Relaxed structures: MgSnAs2

Films of MgSnAs2 with (11-20) faces were cut to different thicknesses. Each has the bulk's composition, and bare surfaces. Indices refer to the conventional cell of the ordered crystal (R3m). The in-plane lattice was held at the bulk's, and all atoms relaxed.

The (11-20) surface of MgSnAs2 (R3m), 4.3 Å film, relaxed in PBE (GPAW):
8
Lattice="7.4519 0.0015 0 -2.5248 7.0737 0 0 0 15.1707" pbc="T T F"
As -1.114 6.027 6.083
As 3.947 2.513 6.471
Sn 3.429 0.022 7.175
Mg 6.087 3.82 7.458
Mg 7.349 0.283 7.712
Sn 2.166 3.559 7.996
As 2.685 6.049 8.699
As 0.148 2.491 9.088

The (11-20) surface of MgSnAs2 (R3m), 6.5 Å film, relaxed in PBE (GPAW):
12
Lattice="7.4519 0.0015 0 -2.5248 7.0737 0 0 0 17.3414" pbc="T T F"
As -1.279 6.203 6.173
As 3.685 2.677 6.35
Sn 3.45 0.127 6.881
Mg 6.113 3.674 6.892
As 0.043 2.45 8.671
Sn 2.491 3.355 8.671
As 2.691 6.103 8.671
Mg -2.095 6.95 8.671
Mg 6.113 3.674 10.449
Sn 3.45 0.127 10.46
As 3.685 2.677 10.991
As -1.279 6.203 11.169

The (11-20) surface of MgSnAs2 (R3m), 8.7 Å film, relaxed in PBE (GPAW):
16
Lattice="7.4519 0.0015 0 -2.5248 7.0737 0 0 0 19.5121" pbc="T T F"
As -1.261 6.189 6.04
As 3.709 2.679 6.471
Sn 3.387 0.108 6.949
Mg 6.087 3.788 7.107
Mg -2.216 7.031 8.416
Sn 2.4 3.412 8.652
As 2.629 6.14 8.662
As -0.014 2.49 8.855
As -1.276 6.027 10.657
As 3.891 2.603 10.85
Sn 1.138 6.949 10.86
Mg -0.954 3.494 11.096
Mg 7.349 0.251 12.405
Sn 2.124 3.645 12.563
As 2.446 6.216 13.041
As 0.002 2.652 13.472
